Relaxed structures: SrCaMgAsSb

In SrCaMgAsSb, every Sb atom was replaced by P or Bi. Each began in the structure of SrCaMgAsSb, and the atoms and the lattice relaxed within its symmetry.

SrCaMgAsSb (Cmc21), relaxed in vdW-DF3-opt2 (Quantum ESPRESSO):
{"group": "Cmc2_1", "cell": {"a": 4.494, "b": 17.107, "c": 7.531}, "sites": [["As", "4a", 0, 0.1689, 0.0957], ["Ca", "4a", 0, 0.0335, 0.8587], ["Mg", "4a", 0, 0.4031, 0.6887], ["Sb", "4a", 0, 0.4344, 0.0683], ["Sr", "4a", 0, 0.2097, 0.5039]]}

SrCaMgAsSb (Cmc21), relaxed in LDA (GPAW):
{"group": "Cmc2_1", "cell": {"a": 4.431, "b": 16.803, "c": 7.436}, "sites": [["As", "4a", 0, 0.1686, 0.4031], ["Ca", "4a", 0, 0.0332, 0.6418], ["Mg", "4a", 0, 0.4034, 0.811], ["Sb", "4a", 0, 0.434, 0.4317], ["Sr", "4a", 0, 0.2103, 0.997]]}

SrCaMgAsP (Cmc21), relaxed in PBEsol (VASP):
{"group": "Cmc2_1", "cell": {"a": 4.313, "b": 16.848, "c": 6.862}, "sites": [["As", "4a", 0, 0.1709, 0.0803], ["Ca", "4a", 0, 0.0262, 0.8461], ["Mg", "4a", 0, 0.4047, 0.6841], ["P", "4a", 0, 0.4441, 0.0563], ["Sr", "4a", 0, 0.1961, 0.5485]]}

SrCaMgAsP (Cmc21), relaxed in LDA (GPAW):
{"group": "Cmc2_1", "cell": {"a": 4.27, "b": 16.664, "c": 6.764}, "sites": [["As", "4a", 0, 0.171, 0.4206], ["Ca", "4a", 0, 0.0258, 0.6544], ["Mg", "4a", 0, 0.4045, 0.8169], ["P", "4a", 0, 0.4439, 0.4434], ["Sr", "4a", 0, 0.196, 0.9494]]}

SrCaMgAsBi (Cmc21), relaxed in PBEsol (VASP):
{"group": "Cmc2_1", "cell": {"a": 4.523, "b": 17.003, "c": 7.69}, "sites": [["As", "4a", 0, 0.1669, 0.4006], ["Bi", "4a", 0, 0.4292, 0.4261], ["Ca", "4a", 0, 0.0335, 0.6376], ["Mg", "4a", 0, 0.404, 0.8092], ["Sr", "4a", 0, 0.2157, 0.0112]]}

SrCaMgAsBi (Cmc21), relaxed in vdW-DF3-opt2 (Quantum ESPRESSO):
{"group": "Cmc2_1", "cell": {"a": 4.534, "b": 17.122, "c": 7.681}, "sites": [["As", "4a", 0, 0.1676, 0.4024], ["Bi", "4a", 0, 0.4301, 0.4263], ["Ca", "4a", 0, 0.0338, 0.6375], ["Mg", "4a", 0, 0.4034, 0.8099], ["Sr", "4a", 0, 0.2144, 0.0086]]}

SrCaMgAsBi (Cmc21), relaxed in LDA (GPAW):
{"group": "Cmc2_1", "cell": {"a": 4.47, "b": 16.812, "c": 7.578}, "sites": [["As", "4a", 0, 0.1671, 0.0988], ["Bi", "4a", 0, 0.4296, 0.0736], ["Ca", "4a", 0, 0.0333, 0.8618], ["Mg", "4a", 0, 0.4037, 0.6903], ["Sr", "4a", 0, 0.2152, 0.4908]]}

SrCaMgAsBi (Cmc21), held on the lattice of SrCaMgAsSb, relaxed in r2SCAN (VASP):
{"group": "Cmc2_1", "cell": {"a": 4.5, "b": 17.168, "c": 7.684}, "sites": [["As", "4a", 0, 0.1669, 0.1], ["Bi", "4a", 0, 0.4314, 0.0705], ["Ca", "4a", 0, 0.0346, 0.8611], ["Mg", "4a", 0, 0.4034, 0.6903], ["Sr", "4a", 0, 0.2142, 0.4934]]}

SrCaMgAsBi (Cmc21), held on the lattice of SrCaMgAsSb, relaxed in PBEsol (VASP):
{"group": "Cmc2_1", "cell": {"a": 4.481, "b": 16.997, "c": 7.557}, "sites": [["As", "4a", 0, 0.1675, 0.4037], ["Bi", "4a", 0, 0.4291, 0.4247], ["Ca", "4a", 0, 0.0325, 0.6375], ["Mg", "4a", 0, 0.4035, 0.811], ["Sr", "4a", 0, 0.2149, 0.0077]]}

SrCaMgAsBi (Cmc21), held on the lattice of SrCaMgAsSb, relaxed in LDA (GPAW):
{"group": "Cmc2_1", "cell": {"a": 4.431, "b": 16.804, "c": 7.435}, "sites": [["As", "4a", 0, 0.1676, 0.4047], ["Bi", "4a", 0, 0.4294, 0.4247], ["Ca", "4a", 0, 0.0322, 0.6381], ["Mg", "4a", 0, 0.4032, 0.8118], ["Sr", "4a", 0, 0.2144, 0.0054]]}
